Relaxed structures: Ge5Si3

In Ge5Si3, every Ge atom was replaced by Sn or Pb. Each began in the structure of Ge5Si3, and the atoms and the lattice relaxed within its symmetry.

Sn5Si3 (P3m1), relaxed in r2SCAN (VASP):
{"group": "P3m1", "cell": {"a": 4.332, "c": 14.354}, "sites": [["Si", "1a", 0, 0, 0.1054], ["Si", "1a", 0, 0, 0.39], ["Si", "1c", "2/3", "1/3", 0.348], ["Sn", "1a", 0, 0, 0.571], ["Sn", "1a", 0, 0, 0.9253], ["Sn", "1b", "1/3", "2/3", 0.6503], ["Sn", "1b", "1/3", "2/3", 0.8458], ["Sn", "1c", "2/3", "1/3", 0.1641]]}

Sn5Si3 (P3m1), relaxed in PBE (VASP):
{"group": "P3m1", "cell": {"a": 4.372, "c": 14.505}, "sites": [["Si", "1a", 0, 0, 0.1061], ["Si", "1a", 0, 0, 0.3891], ["Si", "1c", "2/3", "1/3", 0.3482], ["Sn", "1a", 0, 0, 0.5698], ["Sn", "1a", 0, 0, 0.9263], ["Sn", "1b", "1/3", "2/3", 0.65], ["Sn", "1b", "1/3", "2/3", 0.8459], ["Sn", "1c", "2/3", "1/3", 0.1646]]}
